Crystal record: SnWO5 (Pmm2)

The starting structure is that of Ta2O5 (Pmm2), with Ta replaced by equal parts of Sn and W in one ordered arrangement.

How was it computed?
Structure relaxed by PBE in the program VASP. Also run on that structure: LAK (VASP). Relaxed separately: the machine-learned potential CHGNet 0.3.0.

Computing times, on virtual CPUs of a shared server
Method | k-points | One run
PBE (VASP) | 8×4×5 | 4.3 min on 2 CPUs
LAK (VASP) | 8×4×5 | 4.2 min on 4 CPUs
CHGNet 0.3.0 | n/a | under 1 s on 1 CPU
One run is the wall time to compute the 14-atom cell from scratch, at fixed geometry with those k-points, plus any analysis of its bands, orbitals and charges, which differs between methods.

A machine-learned potential finds that this structure, once disturbed, distorts and gains at least 42 meV per atom. The relaxed crystal lies within 0.1 Å of the higher symmetry Pmma. In a test of crystals so near a higher symmetry, about one in twenty had stopped over 1 meV per atom short of its minimum. Spin-orbit coupling is left out of the properties listed below, though the crystal holds W.

Where are the atoms?
The crystal is orthorhombic (Pmm2). Its primitive cell in POSCAR format:
SnWO5
1.0
3.8447 0 0
0 7.7542 0
0 0 6.2726
O Sn W
10 2 2
Direct
0.5 0.7474 0.0057
0.5 0.2526 0.0057
0.5 0.5 0.5411
0.5 0 0.4681
0 0.6758 0.3315
0 0.5 0.8374
0 0.1745 0.6803
0 0.3242 0.3315
0 0 0.1713
0 0.8255 0.6803
0 0.7501 0.0055
0 0.2499 0.0055
0 0.5 0.5222
0 0 0.4882

Sn has 6 O at 1.92 to 2.21 Å; W has 5 O at 1.81 to 1.99 Å.

What does the calculation predict?
Property | Method and value
Band gap (eV) | PBE gives 0.79, LAK gives 1.34
Formation energy (eV/atom) | PBE gives −1.723
Volume per atom (Å³) | PBE gives 13.36, CHGNet 0.3.0 gives 13.19
Harmonic-mean electron mass (m_e) | PBE gives 0.492

In PBE the gap is indirect; the valence edge is mainly O p; the conduction edge is mainly W d and Sn s.

What is known of its stability?
At 0 K, CHGNet 0.3.0 finds it unstable, with imaginary vibration at the zone centre (down to 143i cm⁻¹).